Relaxed structures: SrMgAu2Ge2

Films of SrMgAu2Ge2 with (11-20) faces were cut to different thicknesses. Each has the bulk's composition, and bare surfaces. Indices refer to the conventional cell of the ordered crystal (P-3m1). The in-plane lattice was held at the bulk's, and all atoms relaxed.

SrMgAu2Ge2 (P-3m1), relaxed in PBEsol (our DFT code):
{"group": "P-3m1", "cell": {"a": 4.431, "c": 7.291}, "sites": [["Au", "2d", "1/3", "2/3", 0.318], ["Ge", "2d", "1/3", "2/3", 0.7238], ["Mg", "1b", 0, 0, 0.5], ["Sr", "1a", 0, 0, 0]]}

SrMgAu2Ge2 (P-3m1), relaxed in r2SCAN+SOC (our DFT code):
{"group": "P-3m1", "cell": {"a": 4.429, "c": 7.427}, "sites": [["Au", "2d", "1/3", "2/3", 0.318], ["Ge", "2d", "1/3", "2/3", 0.7202], ["Mg", "1b", 0, 0, 0.5], ["Sr", "1a", 0, 0, 0]]}

SrMgAu2Ge2 (P-3m1), relaxed in LDA (SIESTA):
{"group": "P-3m1", "cell": {"a": 4.416, "c": 7.189}, "sites": [["Au", "2d", "1/3", "2/3", 0.3212], ["Ge", "2d", "1/3", "2/3", 0.7279], ["Mg", "1b", 0, 0, 0.5], ["Sr", "1a", 0, 0, 0]]}

The (11-20) surface of SrMgAu2Ge2 (P-3m1), 4.4 Å film, relaxed in r2SCAN (our DFT code):
12
Lattice="7.4633 0 0 0 7.68 0 0 0 15.2154" pbc="T T F"
Ge 2.392 1.171 6.316
Ge 5.071 6.509 6.316
Mg 3.732 3.84 6.433
Au 5.066 1.388 6.651
Sr 0 3.84 6.743
Au 2.398 6.292 6.651
Sr 0 0 8.472
Au 2.398 2.452 8.564
Au 5.066 5.228 8.564
Mg 3.732 0 8.782
Ge 5.071 2.669 8.899
Ge 2.392 5.011 8.899

The (11-20) surface of SrMgAu2Ge2 (P-3m1), 4.4 Å film, relaxed in PBEsol (our DFT code):
12
Lattice="7.2914 0 0 0 7.6741 0 0 0 15.2154" pbc="T T F"
Ge 2.32 1.159 6.318
Ge 4.971 6.515 6.318
Mg 3.646 3.837 6.409
Au 4.958 1.392 6.641
Au 2.333 6.282 6.641
Sr 0 3.837 6.732
Sr 0 0 8.484
Au 2.333 2.445 8.574
Au 4.958 5.229 8.574
Mg 3.646 0 8.806
Ge 4.971 2.678 8.897
Ge 2.32 4.996 8.897

The (11-20) surface of SrMgAu2Ge2 (P-3m1), 4.4 Å film, relaxed in r2SCAN+SOC (our DFT code):
12
Lattice="7.4274 0 0 0 7.6705 0 0 0 15.2154" pbc="T T F"
Ge 2.397 1.126 6.296
Ge 5.031 6.545 6.296
Mg 3.714 3.835 6.444
Au 5.059 1.41 6.687
Sr 0 3.835 6.742
Au 2.368 6.261 6.687
Sr 0 0 8.474
Au 2.368 2.426 8.529
Au 5.059 5.245 8.529
Mg 3.714 0 8.771
Ge 5.031 2.709 8.92
Ge 2.397 4.961 8.92

The (11-20) surface of SrMgAu2Ge2 (P-3m1), 4.4 Å film, relaxed in LDA (SIESTA):
12
Lattice="7.1882 0 0 0 7.6494 0 0 0 15.2154" pbc="T T F"
Ge 2.144 1.239 6.351
Mg 3.594 3.825 6.42
Ge 5.044 6.411 6.351
Au 4.81 1.326 6.583
Au 2.378 6.323 6.583
Sr 0 3.825 6.722
Sr 0 0 8.494
Au 2.378 2.499 8.632
Au 4.81 5.151 8.632
Mg 3.594 0 8.795
Ge 5.044 2.586 8.865
Ge 2.144 5.063 8.865

The (11-20) surface of SrMgAu2Ge2 (P-3m1), 6.6 Å film, relaxed in r2SCAN (our DFT code):
18
Lattice="7.4633 0 0 0 7.68 0 0 0 17.4309" pbc="T T F"
Sr 0 3.84 6.219
Ge 2.475 1.107 6.269
Ge 4.988 6.573 6.269
Au 5.084 1.424 6.714
Au 2.379 6.256 6.714
Mg 3.732 3.84 6.938
Sr 0 0 8.715
Mg 3.732 0 8.715
Au 2.194 2.272 8.715
Ge 5.866 2.886 8.715
Ge 1.597 4.794 8.715
Au 5.27 5.408 8.715
Mg 3.732 3.84 10.493
Au 5.084 1.424 10.717
Au 2.379 6.256 10.717
Ge 2.475 1.107 11.162
Sr 0 3.84 11.212
Ge 4.988 6.573 11.162

The (11-20) surface of SrMgAu2Ge2 (P-3m1), 6.6 Å film, relaxed in PBEsol (our DFT code):
18
Lattice="7.2914 0 0 0 7.6741 0 0 0 17.4309" pbc="T T F"
Sr 0 3.837 6.146
Ge 2.401 1.089 6.306
Ge 4.89 6.585 6.306
Au 4.991 1.446 6.719
Au 2.3 6.228 6.719
Mg 3.646 3.837 6.954
Sr 0 0 8.715
Mg 3.646 0 8.715
Au 2.06 2.314 8.715
Ge 5.858 2.864 8.715
Ge 1.433 4.81 8.715
Au 5.231 5.36 8.715
Mg 3.646 3.837 10.477
Au 4.991 1.446 10.711
Au 2.3 6.228 10.711
Ge 2.401 1.089 11.125
Ge 4.89 6.585 11.125
Sr 0 3.837 11.285

The (11-20) surface of SrMgAu2Ge2 (P-3m1), 6.6 Å film, relaxed in r2SCAN+SOC (our DFT code):
18
Lattice="7.4274 0 0 0 7.6705 0 0 0 17.4309" pbc="T T F"
Sr 0 3.835 6.21
Ge 2.463 1.107 6.281
Ge 4.964 6.563 6.281
Au 5.06 1.425 6.719
Au 2.367 6.246 6.719
Mg 3.714 3.835 6.938
Sr 0 0 8.715
Mg 3.714 0 8.715
Au 2.17 2.283 8.715
Ge 5.843 2.874 8.715
Ge 1.585 4.797 8.715
Au 5.257 5.387 8.715
Mg 3.714 3.835 10.493
Au 5.06 1.425 10.712
Au 2.367 6.246 10.712
Ge 2.463 1.107 11.15
Ge 4.964 6.563 11.15
Sr 0 3.835 11.22

The (11-20) surface of SrMgAu2Ge2 (P-3m1), 6.6 Å film, relaxed in LDA (SIESTA):
18
Lattice="7.1882 0 0 0 7.6494 0 0 0 17.4309" pbc="T T F"
Sr 0 3.825 6.182
Ge 2.282 1.125 6.279
Ge 4.907 6.525 6.279
Au 4.894 1.418 6.728
Au 2.294 6.231 6.728
Mg 3.594 3.825 6.949
Sr 0 0 8.715
Mg 3.594 0 8.715
Au 2.044 2.307 8.715
Ge 5.774 2.834 8.715
Ge 1.414 4.815 8.715
Au 5.144 5.342 8.715
Mg 3.594 3.825 10.482
Au 4.894 1.418 10.703
Au 2.294 6.231 10.703
Ge 2.282 1.125 11.152
Sr 0 3.825 11.249
Ge 4.907 6.525 11.152

The (11-20) surface of SrMgAu2Ge2 (P-3m1), 8.9 Å film, relaxed in r2SCAN (our DFT code):
24
Lattice="7.4633 0 0 0 7.68 0 0 0 19.6463" pbc="T T F"
Ge 2.275 1.319 6.335
Ge 5.188 6.361 6.335
Sr 0 3.84 6.47
Au 4.858 1.209 6.659
Au 2.605 6.471 6.659
Mg 3.732 3.84 6.768
Sr 0 0 8.561
Au 2.2 2.479 8.714
Ge 5.538 2.599 8.683
Ge 1.925 5.081 8.683
Au 5.263 5.201 8.714
Mg 3.732 0 8.947
Mg 3.732 3.84 10.699
Au 5.263 1.361 10.933
Au 2.2 6.319 10.933
Ge 1.925 1.241 10.963
Ge 5.538 6.439 10.963
Sr 0 3.84 11.086
Mg 3.732 0 12.879
Au 2.605 2.631 12.988
Au 4.858 5.049 12.988
Sr 0 0 13.176
Ge 5.188 2.521 13.311
Ge 2.275 5.159 13.311

The (11-20) surface of SrMgAu2Ge2 (P-3m1), 8.9 Å film, relaxed in PBEsol (our DFT code):
24
Lattice="7.2914 0 0 0 7.6741 0 0 0 19.6463" pbc="T T F"
Ge 2.19 1.314 6.344
Ge 5.101 6.36 6.344
Sr 0 3.837 6.502
Au 4.783 1.214 6.623
Au 2.508 6.46 6.623
Mg 3.646 3.837 6.653
Sr 0 0 8.596
Au 2.206 2.495 8.713
Ge 5.354 2.589 8.69
Ge 1.938 5.085 8.69
Au 5.086 5.179 8.713
Mg 3.646 0 8.877
Mg 3.646 3.837 10.769
Au 5.086 1.342 10.933
Au 2.206 6.332 10.933
Ge 1.938 1.248 10.956
Ge 5.354 6.426 10.956
Sr 0 3.837 11.051
Mg 3.646 0 12.993
Au 2.508 2.623 13.023
Au 4.783 5.051 13.023
Sr 0 0 13.144
Ge 5.101 2.523 13.302
Ge 2.19 5.151 13.302

The (11-20) surface of SrMgAu2Ge2 (P-3m1), 8.9 Å film, relaxed in r2SCAN+SOC (our DFT code):
24
Lattice="7.4274 0 0 0 7.6705 0 0 0 19.6463" pbc="T T F"
Ge 2.271 1.31 6.343
Ge 5.156 6.361 6.343
Sr 0 3.835 6.474
Au 4.855 1.217 6.658
Mg 3.714 3.835 6.74
Au 2.572 6.453 6.658
Sr 0 0 8.566
Au 2.21 2.482 8.719
Ge 5.484 2.601 8.691
Ge 1.943 5.07 8.691
Au 5.217 5.188 8.719
Mg 3.714 0 8.92
Mg 3.714 3.835 10.726
Au 5.217 1.353 10.928
Au 2.21 6.318 10.928
Ge 1.943 1.235 10.955
Ge 5.484 6.436 10.955
Sr 0 3.835 11.08
Mg 3.714 0 12.907
Au 2.572 2.618 12.988
Au 4.855 5.052 12.988
Sr 0 0 13.172
Ge 5.156 2.525 13.303
Ge 2.271 5.145 13.303

The (11-20) surface of SrMgAu2Ge2 (P-3m1), 8.9 Å film, relaxed in LDA (SIESTA):
24
Lattice="7.1882 0 0 0 7.6494 0 0 0 19.6463" pbc="T T F"
Ge 2.095 1.337 6.325
Ge 5.093 6.313 6.325
Mg 3.594 3.825 6.54
Au 4.732 1.205 6.593
Sr 0 3.825 6.55
Au 2.456 6.444 6.593
Sr 0 0 8.62
Au 2.272 2.484 8.72
Ge 5.21 2.586 8.681
Ge 1.978 5.064 8.681
Au 4.917 5.166 8.72
Mg 3.594 0 8.805
Mg 3.594 3.825 10.841
Au 4.917 1.341 10.927
Au 2.272 6.308 10.927
Ge 1.978 1.239 10.965
Sr 0 3.825 11.027
Ge 5.21 6.411 10.965
Sr 0 0 13.096
Mg 3.594 0 13.106
Au 2.456 2.62 13.053
Au 4.732 5.03 13.053
Ge 5.093 2.488 13.321
Ge 2.095 5.161 13.321

The (11-20) surface of SrMgAu2Ge2 (P-3m1), 11.1 Å film, relaxed in r2SCAN (our DFT code):
30
Lattice="7.4633 0 0 0 7.68 0 0 0 21.8617" pbc="T T F"
Ge 2.315 1.298 6.323
Ge 5.148 6.381 6.323
Sr 0 3.84 6.489
Au 4.924 1.248 6.638
Au 2.539 6.432 6.638
Mg 3.732 3.84 6.7
Sr 0 0 8.596
Au 2.253 2.476 8.688
Ge 5.505 2.627 8.722
Ge 1.959 5.053 8.722
Au 5.21 5.204 8.688
Mg 3.732 0 8.824
Ge 2.06 1.251 10.931
Au 5.086 1.315 10.931
Sr 0 3.84 10.931
Mg 3.732 3.84 10.931
Au 2.377 6.365 10.931
Ge 5.403 6.429 10.931
Mg 3.732 0 13.037
Ge 5.505 2.627 13.14
Ge 1.959 5.053 13.14
Au 2.253 2.476 13.174
Au 5.21 5.204 13.174
Sr 0 0 13.266
Au 4.924 1.248 15.224
Mg 3.732 3.84 15.162
Au 2.539 6.432 15.224
Sr 0 3.84 15.373
Ge 2.315 1.298 15.539
Ge 5.148 6.381 15.539

The (11-20) surface of SrMgAu2Ge2 (P-3m1), 11.1 Å film, relaxed in PBEsol (our DFT code):
30
Lattice="7.2914 0 0 0 7.6741 0 0 0 21.8617" pbc="T T F"
Ge 2.224 1.299 6.318
Ge 5.068 6.375 6.318
Sr 0 3.837 6.523
Au 4.833 1.243 6.602
Mg 3.646 3.837 6.581
Au 2.458 6.431 6.602
Sr 0 0 8.606
Au 2.265 2.484 8.683
Ge 5.291 2.613 8.721
Ge 2.001 5.061 8.721
Au 5.026 5.191 8.683
Mg 3.646 0 8.801
Ge 1.984 1.269 10.931
Au 4.996 1.287 10.931
Sr 0 3.837 10.931
Mg 3.646 3.837 10.931
Au 2.296 6.387 10.931
Ge 5.307 6.405 10.931
Mg 3.646 0 13.06
Ge 5.291 2.613 13.141
Ge 2.001 5.061 13.141
Au 2.265 2.484 13.179
Au 5.026 5.191 13.179
Sr 0 0 13.256
Au 4.833 1.243 15.26
Sr 0 3.837 15.339
Mg 3.646 3.837 15.281
Au 2.458 6.431 15.26
Ge 2.224 1.299 15.544
Ge 5.068 6.375 15.544

The (11-20) surface of SrMgAu2Ge2 (P-3m1), 11.1 Å film, relaxed in r2SCAN+SOC (our DFT code):
30
Lattice="7.4274 0 0 0 7.6705 0 0 0 21.8617" pbc="T T F"
Ge 2.303 1.298 6.326
Ge 5.124 6.373 6.326
Sr 0 3.835 6.492
Au 4.904 1.246 6.646
Au 2.524 6.425 6.646
Mg 3.714 3.835 6.685
Sr 0 0 8.597
Au 2.253 2.478 8.691
Ge 5.451 2.622 8.726
Ge 1.976 5.048 8.726
Au 5.174 5.193 8.691
Mg 3.714 0 8.825
Ge 2.056 1.253 10.931
Au 5.067 1.308 10.931
Sr 0 3.835 10.931
Mg 3.714 3.835 10.931
Au 2.36 6.362 10.931
Ge 5.372 6.418 10.931
Mg 3.714 0 13.037
Ge 5.451 2.622 13.136
Ge 1.976 5.048 13.136
Au 2.253 2.478 13.171
Au 5.174 5.193 13.171
Sr 0 0 13.264
Au 4.904 1.246 15.216
Mg 3.714 3.835 15.177
Au 2.524 6.425 15.216
Sr 0 3.835 15.37
Ge 2.303 1.298 15.536
Ge 5.124 6.373 15.536

The (11-20) surface of SrMgAu2Ge2 (P-3m1), 11.1 Å film, relaxed in LDA (SIESTA):
30
Lattice="7.1882 0 0 0 7.6494 0 0 0 21.8617" pbc="T T F"
Ge 2.109 1.323 6.313
Ge 5.079 6.326 6.313
Mg 3.594 3.825 6.534
Au 4.742 1.221 6.609
Sr 0 3.825 6.553
Au 2.446 6.428 6.609
Sr 0 0 8.614
Au 2.285 2.478 8.697
Ge 5.204 2.604 8.716
Ge 1.984 5.045 8.716
Au 4.904 5.172 8.697
Mg 3.594 0 8.803
Ge 1.918 1.265 10.931
Au 4.898 1.283 10.931
Sr 0 3.825 10.931
Mg 3.594 3.825 10.931
Au 2.29 6.366 10.931
Ge 5.27 6.385 10.931
Mg 3.594 0 13.059
Ge 5.204 2.604 13.146
Ge 1.984 5.045 13.146
Sr 0 0 13.247
Au 2.285 2.478 13.164
Au 4.904 5.172 13.164
Au 4.742 1.221 15.253
Sr 0 3.825 15.309
Mg 3.594 3.825 15.327
Au 2.446 6.428 15.253
Ge 2.109 1.323 15.548
Ge 5.079 6.326 15.548
